Relaxed structures: ZrTi3Si2Ge2

In ZrTi3Si2Ge2, every Ti atom was replaced by V or Hf. Each began in the structure of ZrTi3Si2Ge2, and the atoms and the lattice relaxed within its symmetry.

ZrTi3Si2Ge2 (Pm), relaxed in PBEsol (VASP):
{"group": "Pm", "cell": {"a": 5.129, "b": 3.656, "c": 7.203, "beta": 110.64}, "sites": [["Ge", "1a", 0.5326, 0, 0.712], ["Ge", "1b", 0.87, 0.5, 0.2803], ["Si", "1a", 0.5185, 0, 0.2031], ["Si", "1b", 0.8746, 0.5, 0.8051], ["Ti", "1a", 0.9897, 0, 0.0691], ["Ti", "1b", 0.4075, 0.5, 0.9324], ["Ti", "1b", 0.4163, 0.5, 0.424], ["Zr", "1a", 0.9848, 0, 0.5739]]}

ZrTi3Si2Ge2 (Pm), relaxed in revPBE (SIESTA):
{"group": "Pm", "cell": {"a": 5.221, "b": 3.717, "c": 7.358, "beta": 110.74}, "sites": [["Ge", "1a", 0.818, 0, 0.2882], ["Ge", "1b", 0.5917, 0.5, 0.7189], ["Si", "1a", 0.3139, 0, 0.797], ["Si", "1b", 0.0716, 0.5, 0.1949], ["Ti", "1a", 0.9222, 0, 0.9325], ["Ti", "1b", 0.4732, 0.5, 0.0656], ["Ti", "1b", 0.9963, 0.5, 0.5773], ["Zr", "1a", 0.4069, 0, 0.4255]]}

ZrV3Si2Ge2 (Pm), relaxed in r2SCAN (VASP):
{"group": "Pm", "cell": {"a": 5.0, "b": 3.659, "c": 6.972, "beta": 110.45}, "sites": [["Ge", "1a", 0.5353, 0, 0.7166], ["Ge", "1b", 0.8749, 0.5, 0.2737], ["Si", "1a", 0.5048, 0, 0.1963], ["Si", "1b", 0.88, 0.5, 0.8152], ["V", "1a", 0.9782, 0, 0.065], ["V", "1b", 0.4056, 0.5, 0.9336], ["V", "1b", 0.4331, 0.5, 0.4279], ["Zr", "1a", 0.982, 0, 0.5717]]}

ZrV3Si2Ge2 (Pm), relaxed in revPBE (SIESTA):
{"group": "Pm", "cell": {"a": 5.066, "b": 3.71, "c": 7.064, "beta": 110.63}, "sites": [["Ge", "1a", 0.5309, 0, 0.7154], ["Ge", "1b", 0.8794, 0.5, 0.2754], ["Si", "1a", 0.505, 0, 0.1973], ["Si", "1b", 0.8808, 0.5, 0.8145], ["V", "1a", 0.9798, 0, 0.0634], ["V", "1b", 0.4061, 0.5, 0.938], ["V", "1b", 0.433, 0.5, 0.4231], ["Zr", "1a", 0.9788, 0, 0.5729]]}

ZrHf3Si2Ge2 (Pm), relaxed in r2SCAN (VASP):
{"group": "Pm", "cell": {"a": 5.318, "b": 3.774, "c": 7.511, "beta": 110.69}, "sites": [["Ge", "1a", 0.8222, 0, 0.291], ["Ge", "1b", 0.5779, 0.5, 0.7101], ["Hf", "1a", 0.9243, 0, 0.9309], ["Hf", "1b", 0.4733, 0.5, 0.0679], ["Hf", "1b", 0.9907, 0.5, 0.577], ["Si", "1a", 0.3239, 0, 0.7926], ["Si", "1b", 0.0725, 0.5, 0.2063], ["Zr", "1a", 0.4093, 0, 0.4241]]}

ZrHf3Si2Ge2 (Pm), relaxed in revPBE (SIESTA):
{"group": "Pm", "cell": {"a": 5.374, "b": 3.831, "c": 7.585, "beta": 110.63}, "sites": [["Ge", "1a", 0.8201, 0, 0.2917], ["Ge", "1b", 0.5794, 0.5, 0.7089], ["Hf", "1a", 0.9252, 0, 0.9322], ["Hf", "1b", 0.4723, 0.5, 0.0667], ["Hf", "1b", 0.9938, 0.5, 0.5779], ["Si", "1a", 0.3227, 0, 0.7931], ["Si", "1b", 0.0744, 0.5, 0.2062], ["Zr", "1a", 0.406, 0, 0.4232]]}

ZrV3Si2Ge2 (Pm), held on the lattice of ZrTi3Si2Ge2, spin-polarized, relaxed in PBEsol (VASP):
{"group": "Pm", "cell": {"a": 5.129, "b": 3.656, "c": 7.203, "beta": 110.64}, "sites": [["Ge", "1a", 0.5312, 0, 0.7148], ["Ge", "1b", 0.8796, 0.5, 0.2754], ["Si", "1a", 0.5012, 0, 0.1971], ["Si", "1b", 0.8851, 0.5, 0.816], ["V", "1a", 0.9749, 0, 0.063], ["V", "1b", 0.409, 0.5, 0.9391], ["V", "1b", 0.4338, 0.5, 0.4226], ["Zr", "1a", 0.979, 0, 0.5721]]}

ZrV3Si2Ge2 (Pm), held on the lattice of ZrTi3Si2Ge2, spin-polarized, relaxed in r2SCAN (VASP) (doubtful):
{"group": "Pm", "cell": {"a": 5.164, "b": 3.673, "c": 7.284, "beta": 110.76}, "sites": [["Ge", "1a", 0.5306, 0, 0.7171], ["Ge", "1b", 0.881, 0.5, 0.2756], ["Si", "1a", 0.5022, 0, 0.1922], ["Si", "1b", 0.8882, 0.5, 0.8203], ["V", "1a", 0.9717, 0, 0.0629], ["V", "1b", 0.4115, 0.5, 0.9436], ["V", "1b", 0.4332, 0.5, 0.4153], ["Zr", "1a", 0.9757, 0, 0.573]]}

ZrV3Si2Ge2 (Pm), held on the lattice of ZrTi3Si2Ge2, spin-polarized, relaxed in revPBE (SIESTA) (doubtful):
{"group": "Pm", "cell": {"a": 5.221, "b": 3.717, "c": 7.358, "beta": 110.74}, "sites": [["Ge", "1a", 0.8127, 0, 0.2847], ["Ge", "1b", 0.6056, 0.5, 0.7236], ["Si", "1a", 0.3056, 0, 0.8042], ["Si", "1b", 0.0714, 0.5, 0.1827], ["V", "1a", 0.9164, 0, 0.9385], ["V", "1b", 0.0176, 0.5, 0.5866], ["V", "1b", 0.4639, 0.5, 0.0545], ["Zr", "1a", 0.4008, 0, 0.4253]]}
